Tetragonal Sr2GaNbO6 from first principles

This crystal was built from Sr2ScNbO6 (Cm; itself made from BaTiO3 by substitution) by replacing Sc by Al, then replacing Al by Ga.

The geometry is from LDA (VASP, 520 eV cutoff) under symmetry constraints. Values from the machine-learned potential SevenNet-l3i5 follow a separate relaxation.

Computing times, on virtual CPUs of a shared server
Method | k-points | One run
LDA (VASP) | 8×8×4 | 2.7 min on 1 CPU
SevenNet-l3i5 | n/a | under 1 s on 1 CPU
One run is the wall time to compute the 10-atom cell from scratch, at fixed geometry with those k-points, plus any analysis of its bands, orbitals and charges, which differs between methods.

A machine-learned potential finds that this structure, once disturbed, distorts and gains at least 16 meV per atom.

The crystal is tetragonal (P4/mmm). Its primitive cell in POSCAR format:
Sr2GaNbO6
1.0
-3.9199 0 0
0 -3.9199 0
0 0 7.8543
O Ga Sr Nb
6 1 2 1
Direct
0.0058 0.5058 0.2471
0.5058 0.0058 0.2471
0.5058 0.5058 0.4932
0.0058 0.5058 0.7471
0.5058 0.0058 0.7471
0.5058 0.5058 0.0011
0.5058 0.5058 0.7471
0.0058 0.0058 0.965
0.0058 0.0058 0.5292
0.5058 0.5058 0.2471

Nb has 6 O at 1.93 to 1.96 Å; Ga has 6 O at 1.96 to 1.99 Å.

At 0 K, SevenNet-l3i5 finds it unstable, with imaginary vibration at the zone centre (down to 89i cm⁻¹).

Method | Band gap (eV) | Formation energy (eV/atom) | Volume per atom (Å³) | Bulk modulus (GPa)
LDA | 0.71 | −3.099 | 12.07 | n/a
SevenNet-l3i5 | n/a | −2.609 | 12.98 | 153

In LDA the gap is indirect; the valence edge is mainly O p; the conduction edge is mainly Nb d.